Relaxed structures: TaNbP2

In TaNbP2, one Ta atom in 9 was replaced by Ti, Zr or W. All runs used one cell of 36 atoms, in which the atoms and the lattice relaxed.

Ti substituting for Ta in TaNbP2 (Imm2), 1 in 9, relaxed in PBEsol (Quantum ESPRESSO):
{"group": "Imm2", "cell": {"a": 9.9, "b": 9.954, "c": 11.298}, "sites": [["Nb", "2a", 0, 0, 0.8333], ["Nb", "4c", 0.1667, 0.5, 0.3332], ["Nb", "4d", 0, 0.333, 0.8332], ["Nb", "8e", 0.1665, 0.1673, 0.3334], ["P", "2a", 0, 0, 0.4161], ["P", "2b", 0, 0.5, 0.1656], ["P", "4c", 0.1665, 0.5, 0.9155], ["P", "4c", 0.167, 0, 0.6659], ["P", "4d", 0, 0.167, 0.1659], ["P", "4d", 0, 0.3344, 0.4187], ["P", "8e", 0.1662, 0.335, 0.6651], ["P", "8e", 0.1669, 0.1662, 0.916], ["Ta", "4c", 0.1664, 0, 0.0832], ["Ta", "4d", 0, 0.1666, 0.5834], ["Ta", "8e", 0.1669, 0.3332, 0.0832], ["Ti", "2b", 0, 0.5, 0.584]]}

Zr substituting for Ta in TaNbP2 (Imm2), 1 in 9, relaxed in PBEsol (Quantum ESPRESSO):
{"group": "Imm2", "cell": {"a": 9.926, "b": 9.993, "c": 11.341}, "sites": [["Nb", "2a", 0, 0, 0.8334], ["Nb", "4c", 0.1669, 0.5, 0.3324], ["Nb", "4d", 0, 0.3314, 0.8342], ["Nb", "8e", 0.1664, 0.1666, 0.3334], ["P", "2a", 0, 0, 0.4159], ["P", "2b", 0, 0.5, 0.1659], ["P", "4c", 0.1655, 0.5, 0.915], ["P", "4c", 0.1671, 0, 0.6656], ["P", "4d", 0, 0.1671, 0.1657], ["P", "4d", 0, 0.3307, 0.4143], ["P", "8e", 0.1674, 0.1658, 0.9168], ["P", "8e", 0.1693, 0.3297, 0.6669], ["Ta", "4c", 0.1665, 0, 0.084], ["Ta", "4d", 0, 0.1659, 0.5829], ["Ta", "8e", 0.1657, 0.3342, 0.0828], ["Zr", "2b", 0, 0.5, 0.584]]}

W substituting for Ta in TaNbP2 (Imm2), 1 in 9, relaxed in PBEsol (Quantum ESPRESSO):
{"group": "Imm2", "cell": {"a": 9.901, "b": 9.918, "c": 11.305}, "sites": [["Nb", "2a", 0, 0, 0.8332], ["Nb", "4c", 0.1664, 0.5, 0.3337], ["Nb", "4d", 0, 0.3342, 0.8329], ["Nb", "8e", 0.1669, 0.1666, 0.3338], ["P", "2a", 0, 0, 0.4167], ["P", "2b", 0, 0.5, 0.1655], ["P", "4c", 0.1663, 0, 0.666], ["P", "4c", 0.1672, 0.5, 0.917], ["P", "4d", 0, 0.1665, 0.1664], ["P", "4d", 0, 0.3349, 0.4168], ["P", "8e", 0.1651, 0.3357, 0.6654], ["P", "8e", 0.1662, 0.167, 0.9157], ["Ta", "4c", 0.166, 0, 0.0828], ["Ta", "4d", 0, 0.1675, 0.5833], ["Ta", "8e", 0.1673, 0.3326, 0.083], ["W", "2b", 0, 0.5, 0.5824]]}
